Computed properties of Ba2Sc2Sb2P (I4/mmm)

The starting structure is a calculated one from the Alexandria database (agm004543379).

The geometry is from r2SCAN (our DFT code, 500 eV cutoff) under symmetry constraints. Single-point runs followed with the hybrid HSE06 (our DFT code). Values from PBEsol (our DFT code) and the machine-learned potential MACE-MPA-0 follow a separate relaxation.

Computing times, on virtual CPUs of a shared Intel Xeon server
Method | k-points | One run
r2SCAN (our DFT code) | 8×8×8 | 2.1 min on 1 CPU
r2SCAN (VASP) | 8×8×8 | not given
PBEsol (our DFT code) | 8×8×8 | 87 s on 1 CPU
TASK (VASP) | 8×8×8 | not given
r2SCAN+SOC (our DFT code) | 8×8×8 | 2.3 min on 2 CPUs
HSE06 (our DFT code) | 8×8×8 | 1.7 min on 12 CPUs
HSEsol (our DFT code) | 8×8×8 | 1.7 min on 12 CPUs
MACE-MPA-0 | n/a | under 1 s on 1 CPU
One run is the wall time to compute the 7-atom cell from scratch, at fixed geometry with those k-points, plus any analysis of its bands, orbitals and charges, which differs between methods.

The formation energy's elemental references include orthorhombic P. HSE06 tends to make a metal's bands too wide and its moments too large, so a GGA is often nearer to measurement. The density of states is a broadened average over interpolated bands, and can be 20% or more from the value at the Fermi level itself.

{"space_group": "I4/mmm (No. 139)", "abc_angstrom": [4.98, 4.98, 17.731], "angles": [90, 90, 90], "sites": [["P", "2a", 0, 0, 0], ["Sc", "4c", 0, 0.5, 0], ["Sb", "4e", 0, 0, 0.3835], ["Ba", "4e", 0, 0, 0.1733]]}

At 0 K, PBEsol finds no imaginary vibration at the zone centre.

Property | Method and value
Formation energy (eV/atom) | r2SCAN gives −1.315, PBEsol gives −1.154, MACE-MPA-0 gives −1.098
Volume per atom (Å³) | r2SCAN gives 31.42, PBEsol gives 30.13, MACE-MPA-0 gives 31.88
Bulk modulus (GPa) | PBEsol gives 46, MACE-MPA-0 gives 39
Density of states at E_F (states/eV per atom) | r2SCAN gives 0.83, HSE06 gives 0.74, PBEsol gives 0.85
Shear modulus (GPa) | PBEsol gives 27, MACE-MPA-0 gives 24
Debye temperature from elasticity (K) | PBEsol gives 247, MACE-MPA-0 gives 236
Highest phonon at Γ (cm⁻¹) | PBEsol gives 446, MACE-MPA-0 gives 413

It has no band gap in r2SCAN. It has none in HSE06 or HSEsol either.